Relaxed structures: ScAlN2

Hydrostatic pressure was applied to ScAlN2. The atoms and the lattice relaxed at each pressure.

ScAlN2 (P-4m2), relaxed in LDA (GPAW):
{"group": "P-4m2", "cell": {"a": 3.224, "c": 4.604}, "sites": [["Al", "1c", 0.5, 0.5, 0.5], ["N", "2g", 0, 0.5, 0.2743], ["Sc", "1a", 0, 0, 0]]}

ScAlN2 (P-4m2), relaxed in SCAN (GPAW):
{"group": "P-4m2", "cell": {"a": 3.257, "c": 4.646}, "sites": [["Al", "1c", 0.5, 0.5, 0.5], ["N", "2g", 0, 0.5, 0.2769], ["Sc", "1a", 0, 0, 0]]}

ScAlN2 (P-4m2), at 1.5 GPa, relaxed in PBEsol (VASP):
{"group": "P-4m2", "cell": {"a": 3.244, "c": 4.636}, "sites": [["Al", "1c", 0.5, 0.5, 0.5], ["N", "2g", 0, 0.5, 0.2758], ["Sc", "1a", 0, 0, 0]]}

ScAlN2 (P-4m2), at 1.5 GPa, relaxed in LDA (GPAW):
{"group": "P-4m2", "cell": {"a": 3.214, "c": 4.592}, "sites": [["Al", "1c", 0.5, 0.5, 0.5], ["N", "2g", 0, 0.5, 0.2744], ["Sc", "1a", 0, 0, 0]]}

ScAlN2 (P-4m2), at 1.5 GPa, relaxed in SCAN (GPAW):
{"group": "P-4m2", "cell": {"a": 3.248, "c": 4.633}, "sites": [["Al", "1c", 0.5, 0.5, 0.5], ["N", "2g", 0, 0.5, 0.2771], ["Sc", "1a", 0, 0, 0]]}

ScAlN2 (P-4m2), at 3 GPa, relaxed in PBEsol (VASP):
{"group": "P-4m2", "cell": {"a": 3.235, "c": 4.624}, "sites": [["Al", "1c", 0.5, 0.5, 0.5], ["N", "2g", 0, 0.5, 0.276], ["Sc", "1a", 0, 0, 0]]}

ScAlN2 (P-4m2), at 3 GPa, relaxed in LDA (GPAW):
{"group": "P-4m2", "cell": {"a": 3.206, "c": 4.581}, "sites": [["Al", "1c", 0.5, 0.5, 0.5], ["N", "2g", 0, 0.5, 0.2746], ["Sc", "1a", 0, 0, 0]]}

ScAlN2 (P-4m2), at 3 GPa, relaxed in SCAN (GPAW):
{"group": "P-4m2", "cell": {"a": 3.239, "c": 4.621}, "sites": [["Al", "1c", 0.5, 0.5, 0.5], ["N", "2g", 0, 0.5, 0.2772], ["Sc", "1a", 0, 0, 0]]}

ScAlN2 (P-4m2), at 4.5 GPa, relaxed in PBEsol (VASP):
{"group": "P-4m2", "cell": {"a": 3.226, "c": 4.613}, "sites": [["Al", "1c", 0.5, 0.5, 0.5], ["N", "2g", 0, 0.5, 0.2761], ["Sc", "1a", 0, 0, 0]]}

ScAlN2 (P-4m2), at 4.5 GPa, relaxed in LDA (GPAW):
{"group": "P-4m2", "cell": {"a": 3.197, "c": 4.57}, "sites": [["Al", "1c", 0.5, 0.5, 0.5], ["N", "2g", 0, 0.5, 0.2747], ["Sc", "1a", 0, 0, 0]]}

ScAlN2 (P-4m2), at 4.5 GPa, relaxed in SCAN (GPAW):
{"group": "P-4m2", "cell": {"a": 3.23, "c": 4.61}, "sites": [["Al", "1c", 0.5, 0.5, 0.5], ["N", "2g", 0, 0.5, 0.2773], ["Sc", "1a", 0, 0, 0]]}
